Relaxed structures: BaSbH

Biaxial strain was applied to BaSbH in the (010) plane. Positive strain is tensile. Indices refer to the conventional cell of the ordered crystal (P1). The atoms and the rest of the lattice relaxed, so that the only stress is the imposed one.

BaSbH (P1), -3% biaxial strain in the (010) plane, relaxed in PBEsol (GPAW):
6
Lattice="-5.2032 -0.0009 0.0019 2.6003 0.0088 -4.8553 0.0027 -6.3435 0.0136" pbc="T T T"
Ba -2.585 -6.333 -4.792
H 0.015 -0.544 -4.031
Ba 0.015 -3.147 -3.299
H 0.016 -0.292 -3.262
Sb -2.585 -4.648 -1.624
Sb -2.586 -1.746 -1.63

BaSbH (P1), -1.5% biaxial strain in the (010) plane, relaxed in PBEsol (GPAW):
6
Lattice="-5.2837 -0.0009 0.0018 2.6404 0.0043 -4.8 0.0028 -6.4416 0.0077" pbc="T T T"
Ba -2.625 -6.424 -4.755
H 0.015 -0.578 -3.99
Ba 0.016 -3.182 -3.246
H 0.016 -0.324 -3.223
Sb -2.625 -4.698 -1.609
Sb -2.626 -1.781 -1.619

BaSbH (P1), +1.5% biaxial strain in the (010) plane, relaxed in PBEsol (GPAW):
6
Lattice="-5.4446 -0.001 -0.0004 2.7188 -0.0032 -4.6845 0.0028 -6.6378 -0.0026" pbc="T T T"
Ba -2.713 -6.601 -4.677
H 0.016 -0.645 -3.902
Ba 0.012 -3.251 -3.135
H 0.029 -0.387 -3.136
Sb -2.71 -4.795 -1.582
Sb -2.71 -1.854 -1.601

BaSbH (P1), +3% biaxial strain in the (010) plane, relaxed in PBEsol (GPAW):
6
Lattice="-5.5251 -0.001 -0.0063 2.7538 -0.0066 -4.6224 0.0029 -6.7358 -0.0077" pbc="T T T"
H 0.018 -0.679 -3.854
Ba 0.001 -3.285 -3.077
H 0.062 -0.42 -3.09
Sb -2.763 -4.843 -1.571
Sb -2.761 -1.891 -1.596
Ba -0.001 -6.68 -0.009

BaSbH (P1), +3% biaxial strain in the (010) plane, other dimensions held, relaxed in PBEsol (GPAW):
6
Lattice="-5.5251 -0.001 0.0012 2.7602 0.0003 -4.7433 0.0029 -6.736 0.0026" pbc="T T T"
Ba -2.767 -6.681 -4.723
H 0.024 -0.668 -3.948
Ba 0.001 -3.282 -3.171
H 0.073 -0.42 -3.182
Sb -2.762 -4.84 -1.595
Sb -2.76 -1.888 -1.619
